Relaxed structures: Ba3SiO5

In Ba3SiO5, one O atom in 20 (next to 6 Ba) was replaced by Ge or Br. All runs used one cell of 36 atoms, in which the atoms and the lattice relaxed.

Ge substituting for O (next to 6 Ba) in Ba3SiO5 (I4/mcm), 1 in 20, spin-polarized, relaxed in r2SCAN:
{"group": "P4/m", "cell": {"a": 7.496, "c": 11.46}, "sites": [["Ba", "2g", 0, 0, 0.2778], ["Ba", "2h", 0.5, 0.5, 0.2542], ["Ba", "4j", 0.1966, 0.3453, 0], ["Ba", "4k", 0.1852, 0.6835, 0.5], ["Ge", "1a", 0, 0, 0], ["O", "1b", 0, 0, 0.5], ["O", "1c", 0.5, 0.5, 0], ["O", "1d", 0.5, 0.5, 0.5], ["O", "8l", 0.1024, 0.3588, 0.3427], ["O", "8l", 0.1486, 0.5961, 0.1691], ["Si", "4i", 0, 0.5, 0.2545]]}

Ge substituting for O (next to 6 Ba) in Ba3SiO5 (I4/mcm), 1 in 20, spin-polarized, relaxed in PBEsol:
{"group": "P4/m", "cell": {"a": 7.448, "c": 11.314}, "sites": [["Ba", "2g", 0, 0, 0.2767], ["Ba", "2h", 0.5, 0.5, 0.2542], ["Ba", "4j", 0.197, 0.3479, 0], ["Ba", "4k", 0.1858, 0.6837, 0.5], ["Ge", "1a", 0, 0, 0], ["O", "1b", 0, 0, 0.5], ["O", "1c", 0.5, 0.5, 0], ["O", "1d", 0.5, 0.5, 0.5], ["O", "8l", 0.1018, 0.3557, 0.3446], ["O", "8l", 0.1516, 0.5962, 0.1691], ["Si", "4i", 0, 0.5, 0.2552]]}

Ge substituting for O (next to 6 Ba) in Ba3SiO5 (I4/mcm), 1 in 20, spin-polarized, relaxed in r2SCAN+rVV10:
{"group": "P4/m", "cell": {"a": 7.425, "c": 11.428}, "sites": [["Ba", "2g", 0, 0, 0.2764], ["Ba", "2h", 0.5, 0.5, 0.2553], ["Ba", "4j", 0.1941, 0.3467, 0], ["Ba", "4k", 0.1838, 0.6813, 0.5], ["Ge", "1a", 0, 0, 0], ["O", "1b", 0, 0, 0.5], ["O", "1c", 0.5, 0.5, 0], ["O", "1d", 0.5, 0.5, 0.5], ["O", "8l", 0.1088, 0.3616, 0.3425], ["O", "8l", 0.1459, 0.6028, 0.1685], ["Si", "4i", 0, 0.5, 0.2541]]}

Br substituting for O (next to 6 Ba) in Ba3SiO5 (I4/mcm), 1 in 20, spin-polarized, relaxed in r2SCAN:
{"group": "P4/m", "cell": {"a": 7.436, "c": 11.401}, "sites": [["Ba", "2g", 0, 0, 0.2753], ["Ba", "2h", 0.5, 0.5, 0.2586], ["Ba", "4j", 0.1925, 0.3546, 0], ["Ba", "4k", 0.1838, 0.6786, 0.5], ["Br", "1a", 0, 0, 0], ["O", "1b", 0, 0, 0.5], ["O", "1c", 0.5, 0.5, 0], ["O", "1d", 0.5, 0.5, 0.5], ["O", "8l", 0.1184, 0.3692, 0.3407], ["O", "8l", 0.1338, 0.6176, 0.1668], ["Si", "4i", 0, 0.5, 0.2528]]}

Br substituting for O (next to 6 Ba) in Ba3SiO5 (I4/mcm), 1 in 20, spin-polarized, relaxed in PBEsol:
{"group": "P4/m", "cell": {"a": 7.347, "c": 11.328}, "sites": [["Ba", "2g", 0, 0, 0.2751], ["Ba", "2h", 0.5, 0.5, 0.259], ["Ba", "4j", 0.1921, 0.3545, 0], ["Ba", "4k", 0.1828, 0.6777, 0.5], ["Br", "1a", 0, 0, 0], ["O", "1b", 0, 0, 0.5], ["O", "1c", 0.5, 0.5, 0], ["O", "1d", 0.5, 0.5, 0.5], ["O", "8l", 0.1207, 0.3674, 0.3411], ["O", "8l", 0.1355, 0.62, 0.1651], ["Si", "4i", 0, 0.5, 0.2522]]}

Br substituting for O (next to 6 Ba) in Ba3SiO5 (I4/mcm), 1 in 20, spin-polarized, relaxed in r2SCAN+rVV10:
{"group": "P4/m", "cell": {"a": 7.355, "c": 11.429}, "sites": [["Ba", "2g", 0, 0, 0.2738], ["Ba", "2h", 0.5, 0.5, 0.2599], ["Ba", "4j", 0.1904, 0.3573, 0], ["Ba", "4k", 0.1821, 0.6774, 0.5], ["Br", "1a", 0, 0, 0], ["O", "1b", 0, 0, 0.5], ["O", "1c", 0.5, 0.5, 0], ["O", "1d", 0.5, 0.5, 0.5], ["O", "8l", 0.1228, 0.3711, 0.3418], ["O", "8l", 0.1321, 0.6232, 0.1688], ["Si", "4i", 0, 0.5, 0.2538]]}
